Relaxed structures: Sn2Ge3

Biaxial strain was applied to Sn2Ge3 in the (0001) plane. Positive strain is tensile. Indices refer to the conventional cell of the ordered crystal (R-3m). On the cubic axes of the simpler crystal in which Ge and Sn aren't told apart, (0001) is of the type {111}. The atoms and the rest of the lattice relaxed, so that the only stress is the imposed one.

Sn2Ge3 (R-3m), relaxed in PBE (VASP):
{"group": "R-3m", "cell": {"a": 4.334, "c": 53.089}, "sites": [["Ge", "6c", 0, 0, 0.1221], ["Ge", "6c", 0, 0, 0.2792], ["Ge", "6c", 0, 0, 0.3263], ["Sn", "6c", 0, 0, 0.0715], ["Sn", "6c", 0, 0, 0.4729]]}

Sn2Ge3 (R-3m), -1.6% biaxial strain in the (0001) plane, relaxed in PBE (VASP):
{"group": "R-3m", "cell": {"a": 4.265, "c": 53.483}, "sites": [["Ge", "6c", 0, 0, 0.1218], ["Ge", "6c", 0, 0, 0.2796], ["Ge", "6c", 0, 0, 0.3262], ["Sn", "6c", 0, 0, 0.0717], ["Sn", "6c", 0, 0, 0.4731]]}

Sn2Ge3 (R-3m), -0.8% biaxial strain in the (0001) plane, relaxed in PBE (VASP):
{"group": "R-3m", "cell": {"a": 4.299, "c": 53.283}, "sites": [["Ge", "6c", 0, 0, 0.1219], ["Ge", "6c", 0, 0, 0.2794], ["Ge", "6c", 0, 0, 0.3263], ["Sn", "6c", 0, 0, 0.0716], ["Sn", "6c", 0, 0, 0.473]]}

Sn2Ge3 (R-3m), +0.8% biaxial strain in the (0001) plane, relaxed in PBE (VASP):
{"group": "R-3m", "cell": {"a": 4.369, "c": 52.906}, "sites": [["Ge", "6c", 0, 0, 0.1222], ["Ge", "6c", 0, 0, 0.2791], ["Ge", "6c", 0, 0, 0.3264], ["Sn", "6c", 0, 0, 0.0714], ["Sn", "6c", 0, 0, 0.4728]]}

Sn2Ge3 (R-3m), +1.6% biaxial strain in the (0001) plane, relaxed in PBE (VASP):
{"group": "R-3m", "cell": {"a": 4.403, "c": 52.73}, "sites": [["Ge", "6c", 0, 0, 0.1224], ["Ge", "6c", 0, 0, 0.2789], ["Ge", "6c", 0, 0, 0.3264], ["Sn", "6c", 0, 0, 0.0713], ["Sn", "6c", 0, 0, 0.4727]]}

Sn2Ge3 (R-3m), +1.6% biaxial strain in the (0001) plane, other dimensions held, relaxed in PBE (VASP):
{"group": "R-3m", "cell": {"a": 4.403, "c": 53.089}, "sites": [["Ge", "6c", 0, 0, 0.1223], ["Ge", "6c", 0, 0, 0.279], ["Ge", "6c", 0, 0, 0.3263], ["Sn", "6c", 0, 0, 0.0714], ["Sn", "6c", 0, 0, 0.4727]]}
